Computed properties of SrTiSi2 (Pmc21)

The starting structure is that of TiSi (Pnma), with half of the Ti replaced by Sr in one ordered arrangement.

PBEsol: plane-wave DFT (VASP), gave the structure
PET-OMAD-S: machine-learned potential, relaxed for itself
MS2: meta-GGA DFT (GPAW), at the PBEsol geometry

Computing times, on virtual CPUs of a shared server
Method | k-points | One run
PBEsol (VASP) | 11×6×6 | not given
MS2 (GPAW) | 11×6×6 | 4.9 min on 8 CPUs
PET-OMAD-S | n/a | under 1 s on 1 CPU
One run is the wall time to compute the 8-atom cell from scratch, at fixed geometry with those k-points, plus any analysis of its bands, orbitals and charges, which differs between methods.

The density of states is a broadened average over interpolated bands, and can be 20% or more from the value at the Fermi level itself.

data_SrTiSi2
_symmetry_space_group_name_H-M 'Pmc21'
_symmetry_Int_Tables_number 26
_cell_length_a 3.668
_cell_length_b 6.677
_cell_length_c 7.116
_cell_angle_alpha 90
_cell_angle_beta 90
_cell_angle_gamma 90
loop_
_atom_site_label
_atom_site_fract_x
_atom_site_fract_y
_atom_site_fract_z
Si1 0 0.2756 0.0054
Si2 0.5 0.0438 0.9602
Ti1 0 0.0589 0.6995
Sr1 0.5 0.392 0.3349

At 0 K, local-orbital PBE in the program CP2K finds no imaginary vibration at the zone centre.

Formation energy (eV/atom): PBEsol gives −0.345, PET-OMAD-S gives −0.373
Volume per atom (Å³): PBEsol gives 21.79, PET-OMAD-S gives 21.54
Bulk modulus (GPa): PET-OMAD-S gives 61
Density of states at E_F (states/eV per atom): PBEsol gives 0.86, MS2 gives 0.76
Shear modulus (GPa): PET-OMAD-S gives 49
Highest phonon at Γ (cm⁻¹): PET-OMAD-S gives 416

It has no band gap in PBEsol, and the states at the Fermi level are mainly Ti d. Local-orbital PBE in the program CP2K disagrees on the shear modulus, giving 33 GPa.